Relaxed structures: Ta3As5

Hydrostatic pressure was applied to Ta3As5. The atoms and the lattice relaxed at each pressure.

Ta3As5 (Pmmm), unstable to distortion according to a learned potential, relaxed in r2SCAN (VASP):
{"group": "Pmmm", "cell": {"a": 3.266, "b": 4.468, "c": 9.348}, "sites": [["As", "1a", 0, 0, 0], ["As", "1c", 0, 0, 0.5], ["As", "1h", 0.5, 0.5, 0.5], ["As", "2r", 0, 0.5, 0.2222], ["Ta", "1f", 0.5, 0.5, 0], ["Ta", "2s", 0.5, 0, 0.2473]]}

Ta3As5 (Pmmm), at 4 GPa, relaxed in r2SCAN (VASP):
{"group": "Pmmm", "cell": {"a": 3.239, "b": 4.435, "c": 9.255}, "sites": [["As", "1a", 0, 0, 0], ["As", "1c", 0, 0, 0.5], ["As", "1h", 0.5, 0.5, 0.5], ["As", "2r", 0, 0.5, 0.2236], ["Ta", "1f", 0.5, 0.5, 0], ["Ta", "2s", 0.5, 0, 0.2489]]}

Ta3As5 (Pmmm), at 4 GPa, relaxed in PBE (VASP):
{"group": "Pmmm", "cell": {"a": 3.249, "b": 4.466, "c": 9.28}, "sites": [["As", "1a", 0, 0, 0], ["As", "1c", 0, 0, 0.5], ["As", "1h", 0.5, 0.5, 0.5], ["As", "2r", 0, 0.5, 0.2253], ["Ta", "1f", 0.5, 0.5, 0], ["Ta", "2s", 0.5, 0, 0.2493]]}

Ta3As5 (Pmmm), at 4 GPa, relaxed in PBEsol (CP2K):
{"group": "Pmmm", "cell": {"a": 3.224, "b": 4.44, "c": 9.196}, "sites": [["As", "1a", 0, 0, 0], ["As", "1c", 0, 0, 0.5], ["As", "1h", 0.5, 0.5, 0.5], ["As", "2r", 0, 0.5, 0.2261], ["Ta", "1f", 0.5, 0.5, 0], ["Ta", "2s", 0.5, 0, 0.2494]]}

Ta3As5 (Pmmm), at 8 GPa, relaxed in r2SCAN (VASP):
{"group": "Pmmm", "cell": {"a": 3.215, "b": 4.406, "c": 9.172}, "sites": [["As", "1a", 0, 0, 0], ["As", "1c", 0, 0, 0.5], ["As", "1h", 0.5, 0.5, 0.5], ["As", "2r", 0, 0.5, 0.2248], ["Ta", "1f", 0.5, 0.5, 0], ["Ta", "2s", 0.5, 0, 0.25]]}

Ta3As5 (Pmmm), at 8 GPa, relaxed in PBE (VASP):
{"group": "Pmmm", "cell": {"a": 3.224, "b": 4.435, "c": 9.194}, "sites": [["As", "1a", 0, 0, 0], ["As", "1c", 0, 0, 0.5], ["As", "1h", 0.5, 0.5, 0.5], ["As", "2r", 0, 0.5, 0.2266], ["Ta", "1f", 0.5, 0.5, 0], ["Ta", "2s", 0.5, 0, 0.2503]]}

Ta3As5 (Pmmm), at 8 GPa, relaxed in PBEsol (CP2K):
{"group": "Pmmm", "cell": {"a": 3.201, "b": 4.409, "c": 9.117}, "sites": [["As", "1a", 0, 0, 0], ["As", "1c", 0, 0, 0.5], ["As", "1h", 0.5, 0.5, 0.5], ["As", "2r", 0, 0.5, 0.2272], ["Ta", "1f", 0.5, 0.5, 0], ["Ta", "2s", 0.5, 0, 0.2503]]}

Ta3As5 (Pmmm), at 12 GPa, relaxed in r2SCAN (VASP):
{"group": "Pmmm", "cell": {"a": 3.194, "b": 4.38, "c": 9.099}, "sites": [["As", "1a", 0, 0, 0], ["As", "1c", 0, 0, 0.5], ["As", "1h", 0.5, 0.5, 0.5], ["As", "2r", 0, 0.5, 0.2259], ["Ta", "1f", 0.5, 0.5, 0], ["Ta", "2s", 0.5, 0, 0.2508]]}

Ta3As5 (Pmmm), at 12 GPa, relaxed in PBE (VASP):
{"group": "Pmmm", "cell": {"a": 3.202, "b": 4.407, "c": 9.118}, "sites": [["As", "1a", 0, 0, 0], ["As", "1c", 0, 0, 0.5], ["As", "1h", 0.5, 0.5, 0.5], ["As", "2r", 0, 0.5, 0.2277], ["Ta", "1f", 0.5, 0.5, 0], ["Ta", "2s", 0.5, 0, 0.2511]]}

Ta3As5 (Pmmm), at 12 GPa, relaxed in PBEsol (CP2K):
{"group": "Pmmm", "cell": {"a": 3.181, "b": 4.382, "c": 9.045}, "sites": [["As", "1a", 0, 0, 0], ["As", "1c", 0, 0, 0.5], ["As", "1h", 0.5, 0.5, 0.5], ["As", "2r", 0, 0.5, 0.2282], ["Ta", "1f", 0.5, 0.5, 0], ["Ta", "2s", 0.5, 0, 0.251]]}
